Relaxed structures: Nb8AsP7

In Nb8AsP7, one P atom in 14 (site 4 of 5) was replaced by S, Se or Pb. All runs used one cell of 32 atoms, in which the atoms and the lattice relaxed.

Nb8AsP7 (Amm2), relaxed in r2SCAN+rVV10:
{"group": "Amm2", "cell": {"a": 3.342, "b": 6.712, "c": 22.922}, "sites": [["As", "2a", 0, 0, 0.0406], ["Nb", "2a", 0, 0, 0.2502], ["Nb", "2a", 0, 0, 0.7507], ["Nb", "2b", 0.5, 0, 0.3742], ["Nb", "2b", 0.5, 0, 0.8747], ["Nb", "4d", 0, 0.2468, 0.6264], ["Nb", "4e", 0.5, 0.2414, 0.4985], ["P", "2a", 0, 0, 0.5422], ["P", "2b", 0.5, 0, 0.1668], ["P", "2b", 0.5, 0, 0.6675], ["P", "4d", 0, 0.2491, 0.4155], ["P", "4e", 0.5, 0.25, 0.2914]]}

S substituting for P (site 4 of 5) in Nb8AsP7 (Amm2), 1 in 14, relaxed in r2SCAN:
32
Lattice="6.6888 0 0 0 -6.7226 0 3.3444 -3.3613 -11.4839" pbc="T T T"
As 5.016 -3.361 -10.552
As 8.362 -3.361 -10.552
P 5.013 -6.723 -10.521
P 8.365 -6.723 -10.521
Nb 5.013 -8.382 -8.584
Nb 8.365 -8.382 -8.584
Nb 5.013 -5.063 -8.584
Nb 8.365 -5.063 -8.584
P 3.344 -3.361 -7.659
P 6.689 -3.361 -7.655
P 3.344 -6.723 -7.637
S 6.689 -6.723 -7.641
Nb 1.676 -6.723 -5.73
Nb 5.013 -6.723 -5.73
Nb 1.672 -3.361 -5.742
Nb 5.017 -3.361 -5.742
P 3.344 -5.044 -4.79
P 6.689 -5.042 -4.786
P 3.344 -1.678 -4.79
P 6.689 -1.681 -4.786
Nb 3.344 -6.723 -2.875
Nb 6.689 -6.723 -2.872
Nb 3.344 -3.361 -2.885
Nb 6.689 -3.361 -2.885
P 1.673 -5.035 -1.938
P 5.016 -5.035 -1.938
P 1.673 -1.687 -1.938
P 5.016 -1.687 -1.938
Nb 3.344 -4.983 -0.03
Nb 6.689 -4.987 -0.031
Nb 3.344 -1.74 -0.03
Nb 6.689 -1.736 -0.031

S substituting for P (site 4 of 5) in Nb8AsP7 (Amm2), 1 in 14, relaxed in PBEsol:
32
Lattice="6.6447 0 0 0 -6.6826 0 3.3224 -3.3413 -11.3316" pbc="T T T"
P 4.979 -6.683 -10.384
P 8.31 -6.683 -10.384
As 4.984 -3.341 -10.414
As 8.306 -3.341 -10.414
Nb 4.985 -8.328 -8.465
Nb 8.305 -8.328 -8.465
Nb 4.985 -5.037 -8.465
Nb 8.305 -5.037 -8.465
P 3.322 -3.341 -7.562
P 6.645 -3.341 -7.556
P 3.322 -6.683 -7.538
S 6.645 -6.683 -7.542
Nb 1.659 -6.683 -5.654
Nb 4.986 -6.683 -5.654
Nb 1.662 -3.341 -5.663
Nb 4.983 -3.341 -5.663
P 3.322 -5.015 -4.732
P 6.645 -5.01 -4.724
P 3.322 -1.667 -4.732
P 6.645 -1.672 -4.724
Nb 3.322 -6.683 -2.835
Nb 6.645 -6.683 -2.83
Nb 3.322 -3.341 -2.846
Nb 6.645 -3.341 -2.843
P 1.662 -5.005 -1.917
P 4.983 -5.005 -1.917
P 1.662 -1.677 -1.917
P 4.983 -1.677 -1.917
Nb 3.322 -4.952 -0.026
Nb 6.645 -4.957 -0.027
Nb 3.322 -1.73 -0.026
Nb 6.645 -1.726 -0.027

S substituting for P (site 4 of 5) in Nb8AsP7 (Amm2), 1 in 14, relaxed in r2SCAN+rVV10:
32
Lattice="6.6777 0 0 0 -6.712 0 3.3389 -3.356 -11.4486" pbc="T T T"
P 5.005 -6.712 -10.489
P 8.351 -6.712 -10.489
As 5.008 -3.356 -10.52
As 8.348 -3.356 -10.52
Nb 5.005 -8.369 -8.557
Nb 8.35 -8.369 -8.557
Nb 5.005 -5.055 -8.557
Nb 8.35 -5.055 -8.557
P 3.339 -6.712 -7.614
S 6.678 -6.712 -7.618
P 3.339 -3.356 -7.637
P 6.678 -3.356 -7.633
Nb 1.672 -6.712 -5.713
Nb 5.005 -6.712 -5.713
Nb 1.669 -3.356 -5.724
Nb 5.008 -3.356 -5.724
P 3.339 -5.036 -4.776
P 6.678 -5.034 -4.771
P 3.339 -1.676 -4.776
P 6.678 -1.678 -4.771
Nb 3.339 -6.712 -2.866
Nb 6.678 -6.712 -2.862
Nb 3.339 -3.356 -2.876
Nb 6.678 -3.356 -2.875
P 1.67 -5.028 -1.932
P 5.008 -5.028 -1.932
P 1.67 -1.684 -1.932
P 5.008 -1.684 -1.932
Nb 3.339 -4.976 -0.028
Nb 6.678 -4.98 -0.03
Nb 3.339 -1.736 -0.028
Nb 6.678 -1.732 -0.03

Se substituting for P (site 4 of 5) in Nb8AsP7 (Amm2), 1 in 14, relaxed in r2SCAN:
32
Lattice="6.7148 0 0 0 -6.7347 0 3.3574 -3.3674 -11.5107" pbc="T T T"
As 5.034 -3.367 -10.602
As 8.396 -3.367 -10.602
P 5.027 -6.735 -10.549
P 8.402 -6.735 -10.549
Nb 4.998 -8.426 -8.625
Nb 8.432 -8.426 -8.625
Nb 4.998 -5.043 -8.625
Nb 8.432 -5.043 -8.625
Se 6.715 -6.735 -7.661
P 3.357 -3.367 -7.662
P 6.715 -3.367 -7.692
P 3.357 -6.735 -7.647
Nb 5.042 -3.367 -5.753
Nb 8.388 -3.367 -5.753
Nb 1.712 -6.735 -5.704
Nb 5.003 -6.735 -5.704
P 6.715 -5.051 -4.788
P 3.357 -5.04 -4.785
P 3.357 -1.694 -4.785
P 6.715 -1.684 -4.788
Nb 3.357 -6.735 -2.874
Nb 6.715 -6.735 -2.873
Nb 3.357 -3.367 -2.882
Nb 6.715 -3.367 -2.889
P 1.68 -5.044 -1.942
P 5.035 -5.044 -1.942
P 1.68 -1.691 -1.942
P 5.035 -1.691 -1.942
Nb 3.357 -4.987 -0.032
Nb 6.715 -4.993 -0.041
Nb 3.357 -1.748 -0.032
Nb 6.715 -1.742 -0.041

Se substituting for P (site 4 of 5) in Nb8AsP7 (Amm2), 1 in 14, relaxed in PBEsol:
32
Lattice="6.6715 0 0 0 -6.6942 0 3.3358 -3.3471 -11.3574" pbc="T T T"
As 5.002 -3.347 -10.466
As 8.341 -3.347 -10.466
P 4.994 -6.694 -10.41
P 8.349 -6.694 -10.41
Nb 4.968 -8.373 -8.505
Nb 8.375 -8.373 -8.505
Nb 4.968 -5.016 -8.505
Nb 8.375 -5.016 -8.505
Se 6.672 -6.694 -7.562
P 3.336 -3.347 -7.562
P 6.672 -3.347 -7.592
P 3.336 -6.694 -7.548
Nb 5.01 -3.347 -5.673
Nb 8.333 -3.347 -5.673
Nb 1.697 -6.694 -5.627
Nb 4.975 -6.694 -5.627
P 3.336 -5.01 -4.726
P 6.672 -5.021 -4.726
P 3.336 -1.684 -4.726
P 6.672 -1.673 -4.726
Nb 3.336 -6.694 -2.832
Nb 6.672 -6.694 -2.83
Nb 3.336 -3.347 -2.842
Nb 6.672 -3.347 -2.847
P 1.669 -5.013 -1.92
P 5.002 -5.013 -1.92
P 1.669 -1.681 -1.92
P 5.002 -1.681 -1.92
Nb 3.336 -4.956 -0.028
Nb 6.672 -4.962 -0.037
Nb 3.336 -1.738 -0.028
Nb 6.672 -1.732 -0.037

Se substituting for P (site 4 of 5) in Nb8AsP7 (Amm2), 1 in 14, relaxed in r2SCAN+rVV10:
32
Lattice="6.7037 0 0 0 -6.7238 0 3.3519 -3.3619 -11.4747" pbc="T T T"
As 5.026 -3.362 -10.57
As 8.382 -3.362 -10.57
P 5.019 -6.724 -10.516
P 8.388 -6.724 -10.516
Nb 4.991 -8.412 -8.597
Nb 8.417 -8.412 -8.597
Nb 4.991 -5.036 -8.597
Nb 8.417 -5.036 -8.597
P 6.704 -3.362 -7.669
P 3.352 -6.724 -7.624
Se 6.704 -6.724 -7.638
P 3.352 -3.362 -7.639
Nb 1.708 -6.724 -5.687
Nb 4.995 -6.724 -5.687
Nb 5.034 -3.362 -5.734
Nb 8.374 -3.362 -5.734
P 3.352 -5.032 -4.771
P 6.704 -5.043 -4.773
P 3.352 -1.692 -4.771
P 6.704 -1.681 -4.773
Nb 3.352 -6.724 -2.864
Nb 6.704 -6.724 -2.863
Nb 3.352 -3.362 -2.873
Nb 6.704 -3.362 -2.879
P 1.677 -5.036 -1.936
P 5.027 -5.036 -1.936
P 1.677 -1.688 -1.936
P 5.027 -1.688 -1.936
Nb 3.352 -4.98 -0.031
Nb 6.704 -4.986 -0.04
Nb 3.352 -1.744 -0.031
Nb 6.704 -1.738 -0.04

Pb substituting for P (site 4 of 5) in Nb8AsP7 (Amm2), 1 in 14, relaxed in r2SCAN:
32
Lattice="6.8004 0 0 0 -6.7485 0 3.4002 -3.3742 -11.5512" pbc="T T T"
As 5.098 -3.374 -10.687
As 8.503 -3.374 -10.687
P 5.09 -6.748 -10.572
P 8.511 -6.748 -10.572
Nb 4.983 -8.501 -8.679
Nb 8.618 -8.501 -8.679
Nb 4.983 -4.996 -8.679
Nb 8.618 -4.996 -8.679
P 6.8 -3.374 -7.754
P 3.4 -6.748 -7.651
Pb 6.8 -6.748 -7.687
P 3.4 -3.374 -7.64
Nb 5.119 -3.374 -5.762
Nb 8.482 -3.374 -5.762
Nb 1.795 -6.748 -5.643
Nb 5.005 -6.748 -5.643
P 6.8 -5.075 -4.814
P 3.4 -5.021 -4.776
P 3.4 -1.727 -4.776
P 6.8 -1.674 -4.814
Nb 3.4 -6.748 -2.872
Nb 6.8 -6.748 -2.888
Nb 3.4 -3.374 -2.877
Nb 6.8 -3.374 -2.902
P 1.697 -5.053 -1.953
P 5.104 -5.053 -1.953
P 1.697 -1.696 -1.953
P 5.104 -1.696 -1.953
Nb 3.4 -4.99 -0.052
Nb 6.8 -4.991 -0.066
Nb 3.4 -1.758 -0.052
Nb 6.8 -1.757 -0.066

Pb substituting for P (site 4 of 5) in Nb8AsP7 (Amm2), 1 in 14, relaxed in PBEsol:
32
Lattice="6.7633 0 0 0 -6.7052 0 3.3816 -3.3526 -11.3887" pbc="T T T"
As 5.071 -3.353 -10.546
As 8.456 -3.353 -10.546
P 5.06 -6.705 -10.425
P 8.467 -6.705 -10.425
Nb 4.953 -8.447 -8.557
Nb 8.574 -8.447 -8.557
Nb 4.953 -4.964 -8.557
Nb 8.574 -4.964 -8.557
P 6.763 -3.353 -7.651
Pb 6.763 -6.705 -7.586
P 3.382 -6.705 -7.548
P 3.382 -3.353 -7.529
Nb 5.093 -3.353 -5.676
Nb 8.434 -3.353 -5.676
Nb 1.786 -6.705 -5.561
Nb 4.977 -6.705 -5.561
P 3.382 -4.987 -4.711
P 6.763 -5.047 -4.75
P 3.382 -1.718 -4.711
P 6.763 -1.658 -4.75
Nb 6.763 -3.353 -2.858
Nb 3.382 -6.705 -2.823
Nb 6.763 -6.705 -2.839
Nb 3.382 -3.353 -2.831
P 1.688 -5.019 -1.93
P 5.075 -5.019 -1.93
P 1.688 -1.686 -1.93
P 5.075 -1.686 -1.93
Nb 6.763 -4.959 -0.062
Nb 6.763 -1.746 -0.062
Nb 3.382 -4.956 -0.047
Nb 3.382 -1.749 -0.047

Pb substituting for P (site 4 of 5) in Nb8AsP7 (Amm2), 1 in 14, relaxed in r2SCAN+rVV10:
32
Lattice="6.7894 0 0 0 -6.7374 0 3.3947 -3.3687 -11.5114" pbc="T T T"
As 5.09 -3.369 -10.651
As 8.489 -3.369 -10.651
P 5.082 -6.737 -10.535
P 8.497 -6.737 -10.535
Nb 4.976 -8.487 -8.649
Nb 8.603 -8.487 -8.649
Nb 4.976 -4.988 -8.649
Nb 8.603 -4.988 -8.649
Pb 6.789 -6.737 -7.662
P 6.789 -3.369 -7.728
P 3.395 -6.737 -7.625
P 3.395 -3.369 -7.614
Nb 5.111 -3.369 -5.742
Nb 8.468 -3.369 -5.742
Nb 1.792 -6.737 -5.625
Nb 4.998 -6.737 -5.625
P 6.789 -5.067 -4.799
P 3.395 -5.013 -4.76
P 3.395 -1.724 -4.76
P 6.789 -1.67 -4.799
Nb 3.395 -6.737 -2.861
Nb 6.789 -6.737 -2.877
Nb 3.395 -3.369 -2.866
Nb 6.789 -3.369 -2.892
P 1.694 -5.044 -1.947
P 5.095 -5.044 -1.947
P 1.694 -1.693 -1.947
P 5.095 -1.693 -1.947
Nb 3.395 -4.982 -0.05
Nb 6.789 -4.984 -0.064
Nb 3.395 -1.755 -0.05
Nb 6.789 -1.754 -0.064
